Relaxed structures: FeIrB

The outermost plane of Fe on both faces of a (100) film of FeIrB was replaced by Mn, Co or Ru. The film has 24 atoms in its cell. They relaxed, at the in-plane lattice that an earlier step gave it.

A (100) film of FeIrB, about 8 Å thick (on the ordered crystal's own axes), spin-polarized, relaxed in PBEsol:
24
Lattice="5.8551 -0.0005 0 -2.2234 5.4165 0 0 0 20.5808" pbc="T T F"
B -1.02 3.111 6.75
Fe 2.785 2.111 6.784
Ir -0.881 5.079 6.961
Ir 5.172 1.229 7.331
B 3.31 0.111 7.476
Fe 0.864 3.338 7.814
Fe 3.802 3.299 8.637
B 0.412 0.012 8.803
Ir 2.083 1.225 9.057
Ir 2.066 5.155 9.382
B 1.716 3.139 9.698
Fe -0.265 2.085 9.859
Fe -1.376 4.793 10.721
B 2.828 0.431 10.883
Ir 3.178 2.447 11.199
Ir 0.972 3.933 11.524
B -0.699 2.721 11.778
Fe 4.914 0.591 11.944
Fe 1.976 0.63 12.766
B 2.198 2.819 13.105
Ir 4.06 3.937 13.249
Ir 0.231 2.37 13.62
B 0.092 0.402 13.831
Fe 1.673 4.819 13.797

A (100) film of FeIrB, about 8 Å thick (on the ordered crystal's own axes), spin-polarized, relaxed in r2SCAN:
24
Lattice="5.8551 -0.0005 0 -2.2234 5.4165 0 0 0 20.5808" pbc="T T F"
B -0.958 3.118 6.592
Fe 2.736 2.114 6.667
Ir -0.874 5.09 6.888
Ir 5.095 1.239 7.252
B 3.308 0.075 7.468
Fe 0.83 3.344 7.81
Fe 3.792 3.3 8.559
B 0.397 0.086 8.696
Ir 2.1 1.226 9.026
Ir 2.091 5.14 9.37
B 1.737 3.137 9.724
Fe -0.207 2.025 9.928
Fe -1.319 4.734 10.652
B 2.848 0.428 10.857
Ir 3.202 2.432 11.211
Ir 0.988 3.935 11.554
B -0.715 2.795 11.885
Fe 4.904 0.591 12.021
Fe 1.941 0.636 12.77
B 2.196 2.783 13.113
Ir 3.983 3.948 13.329
Ir 0.237 2.381 13.693
Fe 1.625 4.822 13.914
B 0.154 0.41 13.989

A (100) film of FeIrB, about 8 Å thick (on the ordered crystal's own axes), with Mn for the outermost Fe, spin-polarized, relaxed in PBEsol:
24
Lattice="5.8551 -0.0005 0 -2.2234 5.4165 0 0 0 20.0803" pbc="T T F"
Mn 2.763 2.091 6.39
B -1.015 3.117 6.497
Ir -0.9 5.097 6.691
Ir 5.139 1.213 7.06
B 3.303 0.069 7.244
Fe 0.75 3.345 7.653
Fe 3.883 3.319 8.415
B 0.421 0.053 8.545
Ir 2.114 1.237 8.785
Ir 2.082 5.147 9.128
B 1.749 3.138 9.457
Fe -0.243 2.069 9.631
Fe -1.355 4.777 10.449
B 2.86 0.429 10.623
Ir 3.193 2.438 10.953
Ir 1.002 3.946 11.295
B -0.69 2.761 11.535
Fe 4.994 0.61 11.665
Fe 1.862 0.637 12.427
B 2.192 2.778 12.837
Ir 4.028 3.921 13.02
Ir 0.212 2.388 13.389
B 0.096 0.409 13.584
Mn 1.651 4.8 13.69

A (100) film of FeIrB, about 8 Å thick (on the ordered crystal's own axes), with Mn for the outermost Fe, spin-polarized, relaxed in r2SCAN:
24
Lattice="5.8551 -0.0005 0 -2.2234 5.4165 0 0 0 20.0803" pbc="T T F"
Mn 2.75 2.062 6.151
B -0.938 3.121 6.327
Ir -0.874 5.094 6.624
Ir 5.101 1.241 6.993
B 3.302 0.083 7.229
Fe 0.778 3.342 7.612
Fe 3.78 3.327 8.297
B 0.413 0.087 8.441
Ir 2.115 1.245 8.763
Ir 2.098 5.146 9.114
B 1.724 3.145 9.482
Fe -0.203 2.004 9.705
Fe -1.315 4.712 10.376
B 2.835 0.437 10.599
Ir 3.21 2.437 10.967
Ir 1.003 3.953 11.317
B -0.699 2.795 11.639
Fe 4.892 0.618 11.783
Fe 1.89 0.634 12.469
B 2.19 2.791 12.851
Ir 3.989 3.949 13.087
Ir 0.238 2.386 13.457
B 0.174 0.412 13.753
Mn 1.639 4.77 13.929

A (100) film of FeIrB, about 8 Å thick (on the ordered crystal's own axes), with Co for the outermost Fe, spin-polarized, relaxed in PBEsol:
24
Lattice="5.8551 -0.0005 0 -2.2234 5.4165 0 0 0 20.0803" pbc="T T F"
B -1.084 3.092 6.484
Co 2.876 2.119 6.57
Ir -0.868 5.054 6.723
Ir 5.222 1.24 7.103
B 3.296 0.225 7.212
Fe 0.907 3.311 7.507
Fe 3.8 3.282 8.414
B -1.818 5.38 8.557
Ir 2.043 1.221 8.813
Ir 2.039 5.15 9.11
B 1.701 3.141 9.458
Fe -0.292 2.095 9.604
Fe -1.404 4.803 10.476
B 2.812 0.433 10.623
Ir 3.151 2.442 10.97
Ir 0.931 3.929 11.268
B -0.707 2.672 11.523
Fe 4.912 0.574 11.666
Fe 2.019 0.603 12.573
B 2.185 2.933 12.868
Ir 4.11 3.948 12.978
Ir 0.244 2.346 13.357
Co 1.765 4.828 13.511
B 0.027 0.384 13.597

A (100) film of FeIrB, about 8 Å thick (on the ordered crystal's own axes), with Co for the outermost Fe, spin-polarized, relaxed in r2SCAN:
24
Lattice="5.8551 -0.0005 0 -2.2234 5.4165 0 0 0 20.0803" pbc="T T F"
B -1.087 3.088 6.321
Co 2.847 2.16 6.454
Ir -0.856 5.029 6.678
Ir 5.191 1.254 7.014
B 3.276 0.293 7.177
Fe 0.902 3.293 7.46
Fe 3.815 3.261 8.357
B 0.393 0.006 8.479
Ir 2.05 1.232 8.8
Ir 2.035 5.107 9.034
B 1.759 3.128 9.524
Fe -0.28 2.044 9.64
Fe -1.392 4.752 10.441
B 2.871 0.42 10.556
Ir 3.147 2.399 11.046
Ir 0.938 3.941 11.28
B -0.719 2.714 11.602
Fe 4.926 0.553 11.724
Fe 2.014 0.584 12.62
B 2.164 3.001 12.903
Ir 4.08 3.962 13.066
Ir 0.256 2.32 13.402
Co 1.735 4.868 13.626
B 0.025 0.38 13.76

A (100) film of FeIrB, about 8 Å thick (on the ordered crystal's own axes), with Ru for the outermost Fe, spin-polarized, relaxed in PBEsol:
24
Lattice="5.8551 -0.0005 0 -2.2234 5.4165 0 0 0 20.0803" pbc="T T F"
Ru 2.834 2.133 6.419
B -1.139 3.077 6.408
Ir -0.841 5.021 6.73
Ir 5.292 1.269 7.128
B 3.322 0.256 7.181
Fe 0.898 3.333 7.503
Fe 3.804 3.261 8.432
B -1.811 5.342 8.549
Ir 2.028 1.226 8.807
Ir 2.035 5.153 9.096
B 1.689 3.146 9.473
Fe -0.288 2.095 9.617
Fe -1.4 4.803 10.464
B 2.8 0.438 10.607
Ir 3.147 2.445 10.985
Ir 0.917 3.934 11.273
B -0.7 2.633 11.531
Fe 4.916 0.553 11.648
Fe 2.01 0.625 12.577
B 2.21 2.964 12.9
Ir 4.18 3.978 12.952
Ir 0.271 2.313 13.351
B -0.028 0.369 13.673
Ru 1.722 4.841 13.662

A (100) film of FeIrB, about 8 Å thick (on the ordered crystal's own axes), with Ru for the outermost Fe, spin-polarized, relaxed in r2SCAN:
24
Lattice="5.8551 -0.0005 0 -2.2234 5.4165 0 0 0 20.0803" pbc="T T F"
Ru 2.833 2.167 6.296
B -1.138 3.071 6.282
Ir -0.828 5.006 6.683
B 3.297 0.332 7.145
Ir 5.273 1.272 7.063
Fe 0.881 3.311 7.471
Fe 3.811 3.242 8.376
B -1.819 5.367 8.484
Ir 2.032 1.241 8.794
Ir 2.026 5.114 9.029
B 1.745 3.136 9.537
Fe -0.29 2.051 9.635
Fe -1.402 4.76 10.446
B 2.857 0.428 10.543
Ir 3.137 2.406 11.052
Ir 0.92 3.95 11.287
B -0.707 2.659 11.596
Fe 4.922 0.533 11.704
Fe 1.993 0.602 12.609
B 2.186 3.04 12.935
Ir 4.161 3.98 13.018
Ir 0.283 2.298 13.398
B -0.027 0.363 13.798
Ru 1.721 4.875 13.785
